Relaxed structures: Co2Si

In Co2Si, the spins of the Co atoms were started parallel, alternating in sign from one plane of Co to the next, or absent. The atoms, the lattice and the sizes of the moments relaxed in each state.

Co2Si (Fm-3m), spins ferromagnetic, relaxed in PBE (VASP):
{"group": "Fm-3m", "cell": {"a": 5.271}, "sites": [["Co", "8c", 0.25, 0.25, 0.25], ["Si", "4a", 0, 0, 0]]}

Co2Si (Fm-3m), spins alternating (001) planes, relaxed in PBE (VASP):
{"group": "Fm-3m", "cell": {"a": 5.27}, "sites": [["Co", "8c", 0.25, 0.25, 0.25], ["Si", "4a", 0, 0, 0]]}

Co2Si (Fm-3m), spins alternating (110) planes, relaxed in PBE (VASP):
{"group": "Fm-3m", "cell": {"a": 5.27}, "sites": [["Co", "8c", 0.25, 0.25, 0.25], ["Si", "4a", 0, 0, 0]]}

Co2Si (Fm-3m), spins alternating (111) planes, relaxed in PBE (VASP):
{"group": "Fm-3m", "cell": {"a": 5.27}, "sites": [["Co", "8c", 0.25, 0.25, 0.25], ["Si", "4a", 0, 0, 0]]}

Co2Si (Fm-3m), no spin, relaxed in PBE (VASP):
{"group": "Fm-3m", "cell": {"a": 5.27}, "sites": [["Co", "8c", 0.25, 0.25, 0.25], ["Si", "4a", 0, 0, 0]]}
